Relaxed structures: Cs3IrH6

Films of Cs3IrH6 with (110) faces were cut to different thicknesses. Each has the bulk's composition, and bare surfaces. Indices refer to the conventional cell of the ordered crystal (Fm-3m). The in-plane lattice was held at the bulk's, and all atoms relaxed.

Cs3IrH6 (Fm-3m), relaxed in PBEsol:
{"group": "Fm-3m", "cell": {"a": 8.965}, "sites": [["Cs", "4a", 0, 0, 0], ["Cs", "8c", 0.25, 0.25, 0.25], ["H", "24e", 0, 0, 0.3127], ["Ir", "4b", 0, 0, 0.5]]}

Cs3IrH6 (Fm-3m), relaxed in r2SCAN:
{"group": "Fm-3m", "cell": {"a": 9.097}, "sites": [["Cs", "4a", 0, 0, 0], ["Cs", "8c", 0.25, 0.25, 0.25], ["H", "24e", 0, 0, 0.3155], ["Ir", "4b", 0, 0, 0.5]]}

Cs3IrH6 (Fm-3m), relaxed in r2SCAN+D3(BJ)+SOC:
{"group": "Fm-3m", "cell": {"a": 9.024}, "sites": [["Cs", "4a", 0, 0, 0], ["Cs", "8c", 0.25, 0.25, 0.25], ["H", "24e", 0, 0, 0.3143], ["Ir", "4b", 0, 0, 0.5]]}

The (110) surface of Cs3IrH6 (Fm-3m), 6.3 Å film, relaxed in HSE06:
20
Lattice="6.4489 0 0 0 9.1201 0 0 0 18.5437" pbc="T T F"
H 2.111 0 6.91
H 4.338 0 6.91
Cs 3.224 4.56 7.265
Cs 0 1.957 7.698
Cs 0 7.163 7.698
Ir 3.224 0 8.128
H 3.224 1.685 8.064
H 3.224 7.435 8.064
H 1.236 4.56 9.223
H 5.213 4.56 9.223
H 1.989 0 9.321
H 4.46 0 9.321
Ir 0 4.56 10.416
H 0 2.875 10.48
H 0 6.245 10.48
Cs 3.224 2.603 10.846
Cs 3.224 6.517 10.846
Cs 0 0 11.279
H 1.114 4.56 11.634
H 5.335 4.56 11.634

The (110) surface of Cs3IrH6 (Fm-3m), 6.3 Å film, relaxed in PBEsol:
20
Lattice="6.3389 0 0 0 8.9646 0 0 0 18.5437" pbc="T T F"
H 2.067 0 6.906
H 4.272 0 6.906
Cs 3.169 4.482 7.288
Cs 0 1.932 7.71
Cs 0 7.033 7.71
Ir 3.169 0 8.135
H 3.169 1.684 8.069
H 3.169 7.281 8.069
H 1.242 4.482 9.227
H 5.097 4.482 9.227
H 1.928 0 9.317
H 4.411 0 9.317
Ir 0 4.482 10.408
H 0 2.799 10.475
H 0 6.166 10.475
Cs 3.169 2.55 10.834
Cs 3.169 6.414 10.834
Cs 0 0 11.256
H 1.103 4.482 11.638
H 5.236 4.482 11.638

The (110) surface of Cs3IrH6 (Fm-3m), 6.3 Å film, relaxed in r2SCAN:
20
Lattice="6.4327 0 0 0 9.0972 0 0 0 18.5437" pbc="T T F"
H 2.103 0 6.89
H 4.33 0 6.89
Cs 3.216 4.549 7.267
Cs 0 1.962 7.691
Cs 0 7.135 7.691
Ir 3.216 0 8.108
H 3.216 1.683 8.053
H 3.216 7.414 8.053
H 1.236 4.549 9.246
H 5.197 4.549 9.246
H 1.98 0 9.298
H 4.452 0 9.298
Ir 0 4.549 10.436
H 0 2.865 10.49
H 0 6.232 10.49
Cs 3.216 2.586 10.853
Cs 3.216 6.511 10.853
Cs 0 0 11.277
H 1.113 4.549 11.654
H 5.319 4.549 11.654

The (110) surface of Cs3IrH6 (Fm-3m), 6.3 Å film, relaxed in r2SCAN+D3(BJ)+SOC:
20
Lattice="6.3813 0 0 0 9.0246 0 0 0 18.5437" pbc="T T F"
H 2.078 0 6.882
H 4.303 0 6.882
Cs 3.191 4.512 7.257
Cs 0 1.959 7.684
Cs 0 7.066 7.684
Ir 3.191 0 8.102
H 3.191 1.683 8.053
H 3.191 7.342 8.053
H 1.956 0 9.29
H 4.425 0 9.29
H 1.235 4.512 9.253
H 5.147 4.512 9.253
Ir 0 4.512 10.441
H 0 2.83 10.49
H 0 6.195 10.49
Cs 3.191 2.553 10.859
Cs 3.191 6.471 10.859
Cs 0 0 11.287
H 1.112 4.512 11.661
H 5.269 4.512 11.661

The (110) surface of Cs3IrH6 (Fm-3m), 9.5 Å film, relaxed in HSE06:
30
Lattice="6.4489 0 0 0 9.1201 0 0 0 21.7133" pbc="T T F"
H 2.082 0 6.539
H 4.367 0 6.539
Cs 0 1.955 7.515
Cs 0 7.165 7.515
Ir 3.224 0 7.746
H 3.224 1.685 7.709
Cs 3.224 4.56 7.672
H 3.224 7.435 7.709
H 1.998 0 8.919
H 4.451 0 8.919
H 1.182 4.56 9.655
H 5.267 4.56 9.655
Cs 0 0 10.857
Cs 3.224 2.242 10.857
H 0 2.88 10.857
Ir 0 4.56 10.857
H 0 6.24 10.857
Cs 3.224 6.878 10.857
H 1.182 4.56 12.058
H 5.267 4.56 12.058
H 1.998 0 12.794
H 4.451 0 12.794
Ir 3.224 0 13.968
H 3.224 1.685 14.004
Cs 3.224 4.56 14.041
H 3.224 7.435 14.004
Cs 0 1.955 14.198
Cs 0 7.165 14.198
H 2.082 0 15.175
H 4.367 0 15.175

The (110) surface of Cs3IrH6 (Fm-3m), 9.5 Å film, relaxed in PBEsol:
30
Lattice="6.3389 0 0 0 8.9646 0 0 0 21.7133" pbc="T T F"
H 2.036 0 6.575
H 4.303 0 6.575
Cs 0 1.941 7.587
Cs 0 7.024 7.587
H 3.169 1.682 7.745
Cs 3.169 4.482 7.716
H 3.169 7.283 7.745
Ir 3.169 0 7.792
H 1.944 0 8.962
H 4.395 0 8.962
H 1.181 4.482 9.657
H 5.158 4.482 9.657
Cs 0 0 10.857
Cs 3.169 2.208 10.857
H 0 2.804 10.857
Ir 0 4.482 10.857
H 0 6.161 10.857
Cs 3.169 6.757 10.857
H 1.181 4.482 12.056
H 5.158 4.482 12.056
H 1.944 0 12.751
H 4.395 0 12.751
Ir 3.169 0 13.921
H 3.169 1.682 13.968
Cs 3.169 4.482 13.998
H 3.169 7.283 13.968
Cs 0 1.941 14.126
Cs 0 7.024 14.126
H 2.036 0 15.138
H 4.303 0 15.138

The (110) surface of Cs3IrH6 (Fm-3m), 9.5 Å film, relaxed in r2SCAN:
30
Lattice="6.4327 0 0 0 9.0972 0 0 0 21.7133" pbc="T T F"
H 2.073 0 6.545
H 4.36 0 6.545
Cs 0 1.973 7.55
Cs 0 7.125 7.55
H 3.216 1.683 7.718
Cs 3.216 4.549 7.654
H 3.216 7.414 7.718
Ir 3.216 0 7.751
H 1.995 0 8.925
H 4.438 0 8.925
H 1.181 4.549 9.656
H 5.251 4.549 9.656
Cs 0 0 10.857
Cs 3.216 2.247 10.857
H 0 2.871 10.857
Ir 0 4.549 10.857
H 0 6.226 10.857
Cs 3.216 6.851 10.857
H 1.181 4.549 12.057
H 5.251 4.549 12.057
H 1.995 0 12.788
H 4.438 0 12.788
Ir 3.216 0 13.962
H 3.216 1.683 13.996
H 3.216 7.414 13.996
Cs 3.216 4.549 14.059
Cs 0 1.973 14.164
Cs 0 7.125 14.164
H 2.073 0 15.168
H 4.36 0 15.168

The (110) surface of Cs3IrH6 (Fm-3m), 9.5 Å film, relaxed in r2SCAN+D3(BJ)+SOC:
30
Lattice="6.3813 0 0 0 9.0246 0 0 0 21.7133" pbc="T T F"
H 2.047 0 6.554
H 4.335 0 6.554
Cs 0 1.974 7.567
Cs 3.191 4.512 7.637
Cs 0 7.051 7.567
H 3.191 1.681 7.732
H 3.191 7.344 7.732
Ir 3.191 0 7.761
H 1.974 0 8.934
H 4.408 0 8.934
H 1.18 4.512 9.656
H 5.201 4.512 9.656
Cs 0 0 10.857
Cs 3.191 2.239 10.857
H 0 2.837 10.857
Ir 0 4.512 10.857
H 0 6.188 10.857
Cs 3.191 6.786 10.857
H 1.18 4.512 12.057
H 5.201 4.512 12.057
H 1.974 0 12.779
H 4.408 0 12.779
Ir 3.191 0 13.952
H 3.191 1.681 13.982
H 3.191 7.344 13.982
Cs 0 1.974 14.146
Cs 3.191 4.512 14.076
Cs 0 7.051 14.146
H 2.047 0 15.159
H 4.335 0 15.159

The (110) surface of Cs3IrH6 (Fm-3m), 12.7 Å film, relaxed in HSE06:
40
Lattice="6.4489 0 0 0 9.1201 0 0 0 24.8828" pbc="T T F"
H 2.093 0 6.627
H 4.356 0 6.627
Cs 3.224 4.56 7.392
Cs 0 1.957 7.58
Cs 0 7.164 7.58
Ir 3.224 0 7.835
H 3.224 1.685 7.791
H 3.224 7.436 7.791
H 1.987 0 9.015
H 4.462 0 9.015
H 1.198 4.56 9.362
H 5.251 4.56 9.362
H 0 2.878 10.57
Ir 0 4.56 10.558
H 0 6.242 10.57
Cs 3.224 2.28 10.765
Cs 3.224 6.84 10.765
Cs 0 0 11.064
H 1.169 4.56 11.756
H 5.28 4.56 11.756
H 2.055 0 13.127
H 4.394 0 13.127
Cs 3.224 4.56 13.819
Cs 0 2.28 14.117
Cs 0 6.84 14.117
Ir 3.224 0 14.325
H 3.224 1.682 14.313
H 3.224 7.438 14.313
H 2.026 0 15.52
H 4.423 0 15.52
H 1.238 4.56 15.868
H 5.211 4.56 15.868
Ir 0 4.56 17.047
H 0 2.876 17.092
H 0 6.245 17.092
Cs 3.224 2.603 17.303
Cs 3.224 6.517 17.303
Cs 0 0 17.491
H 1.131 4.56 18.256
H 5.318 4.56 18.256

The (110) surface of Cs3IrH6 (Fm-3m), 12.7 Å film, relaxed in PBEsol:
40
Lattice="6.3389 0 0 0 8.9646 0 0 0 24.8828" pbc="T T F"
H 2.046 0 6.691
H 4.292 0 6.691
Cs 3.169 4.482 7.483
Cs 0 1.937 7.661
Cs 0 7.028 7.661
Ir 3.169 0 7.91
H 3.169 1.682 7.861
H 3.169 7.282 7.861
H 1.931 0 9.083
H 4.408 0 9.083
H 1.2 4.482 9.415
H 5.139 4.482 9.415
H 0 2.802 10.614
Ir 0 4.482 10.604
H 0 6.163 10.614
Cs 3.169 2.234 10.819
Cs 3.169 6.731 10.819
Cs 0 0 11.083
H 1.165 4.482 11.804
H 5.174 4.482 11.804
H 2.004 0 13.078
H 4.335 0 13.078
Cs 3.169 4.482 13.8
Cs 0 2.248 14.063
Cs 0 6.716 14.063
Ir 3.169 0 14.279
H 3.169 1.681 14.269
H 3.169 7.284 14.269
H 1.97 0 15.468
H 4.369 0 15.468
H 1.238 4.482 15.8
H 5.1 4.482 15.8
H 0 2.8 17.022
Ir 0 4.482 16.973
H 0 6.164 17.022
Cs 3.169 2.545 17.222
Cs 3.169 6.419 17.222
Cs 0 0 17.4
H 1.123 4.482 18.192
H 5.216 4.482 18.192

The (110) surface of Cs3IrH6 (Fm-3m), 12.7 Å film, relaxed in r2SCAN:
40
Lattice="6.4327 0 0 0 9.0972 0 0 0 24.8828" pbc="T T F"
H 2.084 0 6.631
H 4.349 0 6.631
Cs 3.216 4.549 7.415
Cs 0 1.969 7.595
Cs 0 7.129 7.595
Ir 3.216 0 7.84
H 3.216 1.683 7.802
H 3.216 7.415 7.802
H 1.983 0 9.017
H 4.45 0 9.017
H 1.198 4.549 9.396
H 5.235 4.549 9.396
H 0 2.869 10.597
Ir 0 4.549 10.588
H 0 6.229 10.597
Cs 3.216 2.267 10.8
Cs 3.216 6.83 10.8
Cs 0 0 11.05
H 1.168 4.549 11.785
H 5.265 4.549 11.785
H 2.049 0 13.097
H 4.384 0 13.097
Cs 3.216 4.549 13.833
Cs 0 2.282 14.083
Cs 0 6.816 14.083
Ir 3.216 0 14.294
H 3.216 1.68 14.286
H 3.216 7.417 14.286
H 2.018 0 15.486
H 4.415 0 15.486
H 1.233 4.549 15.865
H 5.199 4.549 15.865
Ir 0 4.549 17.043
H 0 2.866 17.081
H 0 6.231 17.081
Cs 3.216 2.58 17.288
Cs 3.216 6.517 17.288
Cs 0 0 17.467
H 1.133 4.549 18.252
H 5.3 4.549 18.252

The (110) surface of Cs3IrH6 (Fm-3m), 12.7 Å film, relaxed in r2SCAN+D3(BJ)+SOC:
40
Lattice="6.3813 0 0 0 9.0246 0 0 0 24.8828" pbc="T T F"
H 2.058 0 6.646
H 4.323 0 6.646
Cs 3.191 4.512 7.416
Cs 0 1.968 7.613
Cs 0 7.057 7.613
H 3.191 1.681 7.824
H 3.191 7.344 7.824
Ir 3.191 0 7.856
H 1.961 0 9.032
H 4.42 0 9.032
H 1.199 4.512 9.413
H 5.183 4.512 9.413
H 0 2.834 10.611
Ir 0 4.512 10.604
H 0 6.19 10.611
Cs 3.191 2.25 10.816
Cs 3.191 6.774 10.816
Cs 0 0 11.052
H 1.165 4.512 11.801
H 5.216 4.512 11.801
H 2.026 0 13.082
H 4.356 0 13.082
Cs 3.191 4.512 13.831
Cs 0 2.262 14.067
Cs 0 6.763 14.067
Ir 3.191 0 14.279
H 3.191 1.678 14.271
H 3.191 7.347 14.271
H 1.992 0 15.47
H 4.389 0 15.47
H 1.23 4.512 15.85
H 5.152 4.512 15.85
Ir 0 4.512 17.027
H 0 2.831 17.059
H 0 6.193 17.059
Cs 3.191 2.545 17.269
Cs 3.191 6.48 17.269
Cs 0 0 17.467
H 1.133 4.512 18.237
H 5.249 4.512 18.237
